Relaxed structures: Ti3Al

The crystal structure of Ti3Al was changed from P63/mmc to Pmmn, Pm-3m or I4/mmm. The composition was held, and the atoms and the lattice relaxed within each structure's symmetry.

Ti3Al (Pmmn), relaxed in LDA (GPAW):
{"group": "Pmmn", "origin": 2, "cell": {"a": 4.574, "b": 5.492, "c": 4.992}, "sites": [["Al", "2b", 0.25, 0.75, 0.1667], ["Ti", "2a", 0.25, 0.25, 0.1421], ["Ti", "4e", 0.25, 0.0011, 0.6583]]}

Ti3Al (Pm-3m), relaxed in r2SCAN (VASP):
{"group": "Pm-3m", "cell": {"a": 4.041}, "sites": [["Al", "1a", 0, 0, 0], ["Ti", "3c", 0, 0.5, 0.5]]}

Ti3Al (Pm-3m), relaxed in LDA (GPAW):
{"group": "Pm-3m", "cell": {"a": 3.958}, "sites": [["Al", "1a", 0, 0, 0], ["Ti", "3c", 0, 0.5, 0.5]]}

Ti3Al (I4/mmm), relaxed in LDA (GPAW):
{"group": "I4/mmm", "cell": {"a": 3.89, "c": 8.26}, "sites": [["Al", "2b", 0, 0, 0.5], ["Ti", "2a", 0, 0, 0], ["Ti", "4d", 0, 0.5, 0.25]]}
